Tetragonal AgCuAl4 from first principles

AgCuAl4 was derived from IrCuAl4 (P4/mcc; itself made from Al2Cu by substitution) by replacing Ir by Ag.

How was it computed?
PBEsol: plane-wave DFT (our DFT code), gave the structure
HSE06: hybrid DFT (our DFT code), relaxed for itself
PET-MAD-S 1.6: machine-learned potential, relaxed for itself

Computing times, on virtual CPUs of a shared AMD EPYC server
Method | k-points | One run
PBEsol (our DFT code) | 6×6×6 | 27 s on 1 CPU
OFR2 (VASP) | 6×6×6 | not given
r2SCAN (our DFT code) | 6×6×6 | 24 s on 1 CPU
HSE06 (our DFT code) | 6×6×6 | 49 s on 6 CPUs
PET-MAD-S 1.6 | n/a | under 1 s on 1 CPU
One run is the wall time to compute the 12-atom cell from scratch, at fixed geometry with those k-points, plus any analysis of its bands, orbitals and charges, which differs between methods.

PBEsol: This metal's shear constants change too much with the k-mesh or smearing to give. The resistivity is only the part that phonons cause in a perfect, ordered crystal, by the Boltzmann equation with harmonic phonons and no thermal expansion. In tests, half of 74 compounds measured 1.1 to 2 times r2SCAN's value, or 1.2 to 2.1 times PBEsol's, in part from their defects. A quarter measured more, carbides often several times as much, and a few about a third less than was computed. The mean over directions is the inverse of the mean conductivity, and is near a polycrystal's value. HSE06 tends to make a metal's bands too wide and its moments too large, so a GGA is often nearer to measurement.

Where are the atoms?
Tetragonal, P4/mcc (No. 124), with a = 6.121 Å, c = 5.086 Å
Al 8m (0.141, 0.332, 0)
Cu 2a (0, 0, 1/4)
Ag 2c (1/2, 1/2, 1/4)

What does the calculation predict?
Method | Formation energy (eV/atom) | Volume per atom (Å³) | Resistivity from phonons at 300 K (mean over directions), in μΩ cm | Bulk modulus (GPa)
PBEsol | −0.084 | 15.88 | 7.88 | 101
HSE06 | −0.042 | 16.25 | n/a | n/a
PET-MAD-S 1.6 | −0.025 | 15.98 | n/a | 103

It has no band gap in PBEsol. It has none in HSE06 either.

What is known of its stability?
At 0 K, PBEsol finds no imaginary vibration in a supercell of 96 atoms.